Relaxed structures: Hf3Nb3C5

The amount of B in Hf3Nb3C5 was varied, by putting it in place of one C atom (site 1 of 3) in cells of 33 and 11 atoms. In each cell the atoms and the lattice relaxed.

B substituting for C (site 1 of 3) in Hf3Nb3C5 (Cm), 6.67% B, relaxed in PBE (GPAW):
33
Lattice="4.6615 -4.8424 -2.6396 4.6615 4.8424 -2.6396 7.4868 0 5.287" pbc="T T T"
Nb 11.313 0 -3.845
C 4.7 -1.613 -2.654
C 4.7 1.613 -2.654
C 7.42 -3.225 -2.624
B 7.401 0 -2.608
C 13.024 0 -2.621
C 7.42 3.225 -2.624
Nb 6.524 -1.753 -1.393
Hf 3.634 0 -1.356
Nb 6.524 1.753 -1.393
Hf 3.753 -3.162 -1.295
Hf 9.35 -3.169 -1.285
Hf 9.276 0 -1.321
Hf 14.838 0 -1.349
Hf 3.753 3.162 -1.295
Hf 9.35 3.169 -1.285
C 5.65 -3.231 -0.006
C 8.365 -1.627 0.022
C 13.965 -1.628 0.014
C 8.365 1.627 0.022
C 13.965 1.628 0.014
C 5.65 3.231 -0.006
Nb 7.475 -3.102 1.244
Nb 13.078 -3.104 1.245
Nb 7.475 3.102 1.244
Nb 13.078 3.104 1.245
Hf 10.292 -1.672 1.357
Nb 7.594 0 1.435
Nb 13.159 0 1.403
Hf 10.292 1.672 1.357
C 6.588 -1.609 2.633
C 6.588 1.609 2.633
C 9.301 0 2.665

B substituting for C (site 1 of 3) in Hf3Nb3C5 (Cm), 20% B, relaxed in PBE (GPAW):
11
Lattice="0.9468 -4.8734 2.6462 0.9468 4.8734 2.6462 -5.6212 0 -0.0068" pbc="T T T"
Hf -0.913 -1.694 1.343
Hf -0.913 1.694 1.343
Nb -3.663 0 1.395
C -4.628 -1.619 2.628
C -4.628 1.619 2.628
C -1.908 -3.238 2.656
B -1.926 0 2.673
C -1.908 3.238 2.656
Nb -2.8 -1.764 3.89
Nb -2.8 1.764 3.89
Hf -0.037 0 3.963
